Relaxed structures: Au3Cu

Biaxial strain was applied to Au3Cu in the (111) plane. Positive strain is tensile. The atoms and the rest of the lattice relaxed, so that the only stress is the imposed one.

Au3Cu (Pm-3m), -2% biaxial strain in the (111) plane, relaxed in r2SCAN (VASP):
{"group": "R-3m", "cell": {"a": 5.562, "c": 7.13}, "sites": [["Au", "9e", 0, 0.5, 0], ["Cu", "3a", 0, 0, 0]]}

Au3Cu (Pm-3m), -2% biaxial strain in the (111) plane, relaxed in PBEsol (GPAW):
{"group": "R-3m", "cell": {"a": 5.538, "c": 7.088}, "sites": [["Au", "9e", 0, 0.5, 0], ["Cu", "3a", 0, 0, 0]]}

Au3Cu (Pm-3m), -1% biaxial strain in the (111) plane, relaxed in r2SCAN (VASP):
{"group": "R-3m", "cell": {"a": 5.619, "c": 7.046}, "sites": [["Au", "9e", 0, 0.5, 0], ["Cu", "3a", 0, 0, 0]]}

Au3Cu (Pm-3m), -1% biaxial strain in the (111) plane, relaxed in PBEsol (GPAW):
{"group": "R-3m", "cell": {"a": 5.595, "c": 7.014}, "sites": [["Au", "9e", 0, 0.5, 0], ["Cu", "3a", 0, 0, 0]]}

Au3Cu (Pm-3m), +1% biaxial strain in the (111) plane, relaxed in r2SCAN (VASP):
{"group": "R-3m", "cell": {"a": 5.733, "c": 6.858}, "sites": [["Au", "9e", 0, 0.5, 0], ["Cu", "3a", 0, 0, 0]]}

Au3Cu (Pm-3m), +1% biaxial strain in the (111) plane, relaxed in PBEsol (GPAW):
{"group": "R-3m", "cell": {"a": 5.708, "c": 6.826}, "sites": [["Au", "9e", 0, 0.5, 0], ["Cu", "3a", 0, 0, 0]]}

Au3Cu (Pm-3m), +2% biaxial strain in the (111) plane, relaxed in r2SCAN (VASP):
{"group": "R-3m", "cell": {"a": 5.789, "c": 6.774}, "sites": [["Au", "9e", 0, 0.5, 0], ["Cu", "3a", 0, 0, 0]]}

Au3Cu (Pm-3m), +2% biaxial strain in the (111) plane, relaxed in PBEsol (GPAW):
{"group": "R-3m", "cell": {"a": 5.764, "c": 6.754}, "sites": [["Au", "9e", 0, 0.5, 0], ["Cu", "3a", 0, 0, 0]]}

Au3Cu (Pm-3m), +2% biaxial strain in the (111) plane, other dimensions held, relaxed in r2SCAN (VASP):
{"group": "R-3m", "cell": {"a": 5.789, "c": 6.952}, "sites": [["Au", "9e", 0, 0.5, 0], ["Cu", "3a", 0, 0, 0]]}

Au3Cu (Pm-3m), +2% biaxial strain in the (111) plane, other dimensions held, relaxed in PBEsol (GPAW):
{"group": "R-3m", "cell": {"a": 5.764, "c": 6.921}, "sites": [["Au", "9e", 0, 0.5, 0], ["Cu", "3a", 0, 0, 0]]}
